Relaxed structures: AgLi5AlSn

One point defect at a time was put into AgLi5AlSn: Li vacancy (next to 3 Ag, 3 Al, 7 Li and 1 Sn); Ag-on-Sn antisite. The perfect cell has 32 atoms. Its lattice was held, and the atoms relaxed.

AgLi5AlSn (R3m), relaxed in PBEsol (VASP):
{"group": "R3m", "cell": {"a": 4.549, "c": 22.246}, "sites": [["Ag", "3a", 0, 0, 0.88], ["Al", "3a", 0, 0, 0.9982], ["Li", "3a", 0, 0, 0.125], ["Li", "3a", 0, 0, 0.2483], ["Li", "3a", 0, 0, 0.3745], ["Li", "3a", 0, 0, 0.6228], ["Li", "3a", 0, 0, 0.7521], ["Sn", "3a", 0, 0, 0.499]]}

A neutral Li vacancy (next to 3 Ag, 3 Al, 7 Li and 1 Sn) in AgLi5AlSn (R3m), 32-atom cell, relaxed in PBEsol (VASP):
{"group": "R3m", "cell": {"a": 9.099, "c": 22.246}, "sites": [["Ag", "3a", 0, 0, 0.1196], ["Ag", "9b", 0.1702, 0.3403, 0.455], ["Al", "3a", 0, 0, 0.0019], ["Al", "9b", 0.025, 0.5125, 0.0048], ["Li", "3a", 0, 0, 0.251], ["Li", "3a", 0, 0, 0.626], ["Li", "3a", 0, 0, 0.7533], ["Li", "3a", 0, 0, 0.8741], ["Li", "9b", 0.0018, 0.5009, 0.3771], ["Li", "9b", 0.0068, 0.5034, 0.6242], ["Li", "9b", 0.1676, 0.3351, 0.2084], ["Li", "9b", 0.1685, 0.337, 0.5802], ["Li", "9b", 0.1721, 0.3442, 0.0838], ["Sn", "3a", 0, 0, 0.4925], ["Sn", "9b", 0.1678, 0.3356, 0.8346]]}

A neutral Ag-on-Sn antisite in AgLi5AlSn (R3m), 32-atom cell, relaxed in PBEsol (VASP):
{"group": "R3m", "cell": {"a": 9.099, "c": 22.246}, "sites": [["Ag", "3a", 0, 0, 0.6192], ["Ag", "3a", 0, 0, 0.9997], ["Ag", "9b", 0.1688, 0.3376, 0.9537], ["Al", "3a", 0, 0, 0.5008], ["Al", "9b", 0.0031, 0.5016, 0.5021], ["Li", "3a", 0, 0, 0.1238], ["Li", "3a", 0, 0, 0.2509], ["Li", "3a", 0, 0, 0.3733], ["Li", "3a", 0, 0, 0.747], ["Li", "3a", 0, 0, 0.8805], ["Li", "9b", 0.0027, 0.5013, 0.2512], ["Li", "9b", 0.1669, 0.3338, 0.2106], ["Li", "9b", 0.1675, 0.3349, 0.4592], ["Li", "9b", 0.1709, 0.3417, 0.0825], ["Li", "9b", 0.1715, 0.343, 0.7075], ["Sn", "9b", 0.1679, 0.3359, 0.3349]]}
